Monoclinic CoNi3SiGe3 from first principles

The starting structure is that of NiGe (Pnma), with 1/4 of the Ge replaced by Si and 1/4 of the Ni replaced by Co in one ordered arrangement.

PBEsol: plane-wave DFT (VASP), gave the structure
MACE-MPA-0: machine-learned potential, relaxed for itself

Computing times, on virtual CPUs of a shared server
Method | k-points | One run
PBEsol (VASP) | 8×12×7 | 3.2 min on 4 CPUs
revTPSS (VASP) | 8×12×7 | 3.3 min on 12 CPUs
MACE-MPA-0 | n/a | under 1 s on 1 CPU
One run is the wall time to compute the 8-atom cell from scratch, at fixed geometry with those k-points, plus any analysis of its bands, orbitals and charges, which differs between methods.

The density of states is a broadened average over interpolated bands, and can be 20% or more from the value at the Fermi level itself. The properties listed below are for a state with no moment on Co or Ni.

Monoclinic, Pm (No. 6), with a = 5.308 Å, b = 3.304 Å, c = 5.779 Å, β = 90.1°
Si 1b (0.318, 1/2, 0.084)
Co 1a (0.499, 0, 0.303)
Ni 1b (0.492, 1/2, 0.693), 1a (0.016, 0, 0.185), 1b (0.000, 1/2, 0.817)
Ge 1a (0.684, 0, 0.925), 1a (0.189, 0, 0.580), 1b (0.803, 1/2, 0.412)

At 0 K, MACE-MPA-0 finds no imaginary vibration in a supercell of 32 atoms.

Property | Method and value
Formation energy (eV/atom) | PBEsol gives −0.426, MACE-MPA-0 gives −0.352
Volume per atom (Å³) | PBEsol gives 12.67, MACE-MPA-0 gives 13.13
Bulk modulus (GPa) | MACE-MPA-0 gives 147
Density of states at E_F (states/eV per atom) | PBEsol gives 0.30

It has no band gap in PBEsol, and the states at the Fermi level are mainly Ni d and Co d.